Relaxed structures: Hf2ZrC3

Films of Hf2ZrC3 with (001) faces were cut to different thicknesses. Each has the bulk's composition, and bare surfaces. Indices refer to the conventional cell of the ordered crystal (Immm). On the cubic axes of the simpler crystal in which Zr and Hf aren't told apart, (001) is of the type {110}. The in-plane lattice was held at the bulk's, and all atoms relaxed.

The (001) surface of Hf2ZrC3 (Immm), 5.0 Å film, relaxed in PBE (Quantum ESPRESSO):
6
Lattice="3.303 0.0001 0 -0.0002 4.6698 0 0 0 16.3371" pbc="T T F"
Hf 0 0 6.638
C 0 2.335 6.551
C 1.652 0 8.169
Zr 1.651 2.335 8.169
Hf 0 0 9.699
C 0 2.335 9.786

The (001) surface of Hf2ZrC3 (Immm), 9.9 Å film, relaxed in PBE (Quantum ESPRESSO):
12
Lattice="3.303 0.0001 0 -0.0002 4.6698 0 0 0 21.2888" pbc="T T F"
C 0 2.335 6.59
Hf 0 0 6.671
C 1.652 0 8.087
Zr 1.651 2.335 8.121
Hf 0 0 9.87
C 0 2.335 9.864
C 1.652 0 11.424
Hf 1.651 2.335 11.418
Zr 0 0 13.167
C 0 2.335 13.202
Hf 1.651 2.335 14.618
C 1.652 0 14.699

The (001) surface of Hf2ZrC3 (Immm), 14.9 Å film, relaxed in PBE (Quantum ESPRESSO):
18
Lattice="3.303 0.0001 0 -0.0002 4.6698 0 0 0 26.2405" pbc="T T F"
C 0 2.335 6.557
Hf 0 0 6.661
C 1.652 0 8.086
Zr 1.651 2.335 8.139
C 0 2.335 9.829
Hf 0 0 9.864
C 1.652 0 11.436
Hf 1.651 2.335 11.473
Zr 0 0 13.12
C 0 2.335 13.12
C 1.652 0 14.805
Hf 1.651 2.335 14.767
Hf 0 0 16.377
C 0 2.335 16.411
Zr 1.651 2.335 18.102
C 1.652 0 18.154
Hf 0 0 19.579
C 0 2.335 19.683

The (001) surface of Hf2ZrC3 (Immm), 19.8 Å film, relaxed in PBE (Quantum ESPRESSO):
24
Lattice="3.303 0.0001 0 -0.0002 4.6698 0 0 0 31.1921" pbc="T T F"
C 0 2.335 6.562
Hf 0 0 6.665
C 1.652 0 8.088
Zr 1.651 2.335 8.135
C 0 2.335 9.833
Hf 0 0 9.867
C 1.652 0 11.433
Hf 1.651 2.335 11.474
Zr 0 0 13.137
C 0 2.335 13.119
C 1.652 0 14.782
Hf 1.651 2.335 14.769
Hf 0 0 16.423
C 0 2.335 16.411
C 1.652 0 18.073
Zr 1.651 2.335 18.056
Hf 0 0 19.718
C 0 2.335 19.76
Hf 1.651 2.335 21.325
C 1.652 0 21.359
Zr 0 0 23.057
C 0 2.335 23.104
Hf 1.651 2.335 24.527
C 1.652 0 24.63
